Relaxed structures: V2CAs

Superlattices of V2CAs and V2CP were built with (0001) interfaces. Each has n planes of As and then n of P, and n was varied. Indices refer to the conventional cell of the ordered crystal (P63/mmc). Each stands free: its atoms and lattice relaxed, so the two kinds of layer share one in-plane lattice. The two pure crystals are given unstrained, in the same structure.

V4C2AsP (P-6m2), 1 + 1 superlattice, relaxed in PBEsol (VASP):
{"group": "P-6m2", "cell": {"a": 3.052, "c": 11.083}, "sites": [["As", "1d", "1/3", "2/3", 0.5], ["C", "2g", 0, 0, 0.2442], ["P", "1e", "2/3", "1/3", 0], ["V", "2h", "1/3", "2/3", 0.147], ["V", "2i", "2/3", "1/3", 0.3363]]}

V4C2AsP (P-3m1), 2 + 2 superlattice, relaxed in PBEsol (VASP):
{"group": "P-3m1", "cell": {"a": 3.052, "c": 22.15}, "sites": [["As", "2d", "1/3", "2/3", 0.6285], ["C", "1a", 0, 0, 0], ["C", "1b", 0, 0, 0.5], ["C", "2c", 0, 0, 0.2436], ["P", "2d", "1/3", "2/3", 0.1215], ["V", "2d", "1/3", "2/3", 0.2897], ["V", "2d", "1/3", "2/3", 0.453], ["V", "2d", "1/3", "2/3", 0.805], ["V", "2d", "1/3", "2/3", 0.9524]]}
